Relaxed structures: Zr6TiN7

Biaxial strain was applied to Zr6TiN7 in the (0001) plane. Positive strain is tensile. Indices refer to the conventional cell of the ordered crystal (R-3m). On the cubic axes of the simpler crystal in which Ti and Zr aren't told apart, (0001) is of the type {111}. The atoms and the rest of the lattice relaxed, so that the only stress is the imposed one.

Zr6TiN7 (R-3m), +0.5% biaxial strain in the (0001) plane, relaxed in LDA (VASP):
{"group": "R-3m", "cell": {"a": 3.19, "c": 54.051}, "sites": [["N", "3b", 0, 0, 0.5], ["N", "6c", 0, 0, 0.0694], ["N", "6c", 0, 0, 0.2152], ["N", "6c", 0, 0, 0.3546], ["Ti", "3a", 0, 0, 0], ["Zr", "6c", 0, 0, 0.1423], ["Zr", "6c", 0, 0, 0.2882], ["Zr", "6c", 0, 0, 0.4272]]}

Zr6TiN7 (R-3m), +1% biaxial strain in the (0001) plane, relaxed in LDA (VASP):
{"group": "R-3m", "cell": {"a": 3.205, "c": 53.812}, "sites": [["N", "3b", 0, 0, 0.5], ["N", "6c", 0, 0, 0.0694], ["N", "6c", 0, 0, 0.2152], ["N", "6c", 0, 0, 0.3546], ["Ti", "3a", 0, 0, 0], ["Zr", "6c", 0, 0, 0.1423], ["Zr", "6c", 0, 0, 0.2882], ["Zr", "6c", 0, 0, 0.4272]]}

Zr6TiN7 (R-3m), +1.5% biaxial strain in the (0001) plane, relaxed in LDA (VASP):
{"group": "R-3m", "cell": {"a": 3.221, "c": 53.573}, "sites": [["N", "3b", 0, 0, 0.5], ["N", "6c", 0, 0, 0.0695], ["N", "6c", 0, 0, 0.2152], ["N", "6c", 0, 0, 0.3547], ["Ti", "3a", 0, 0, 0], ["Zr", "6c", 0, 0, 0.1423], ["Zr", "6c", 0, 0, 0.2882], ["Zr", "6c", 0, 0, 0.4273]]}

Zr6TiN7 (R-3m), +1.5% biaxial strain in the (0001) plane, other dimensions held, relaxed in LDA (VASP):
{"group": "R-3m", "cell": {"a": 3.221, "c": 54.285}, "sites": [["N", "3b", 0, 0, 0.5], ["N", "6c", 0, 0, 0.0695], ["N", "6c", 0, 0, 0.2152], ["N", "6c", 0, 0, 0.3547], ["Ti", "3a", 0, 0, 0], ["Zr", "6c", 0, 0, 0.1423], ["Zr", "6c", 0, 0, 0.2882], ["Zr", "6c", 0, 0, 0.4273]]}
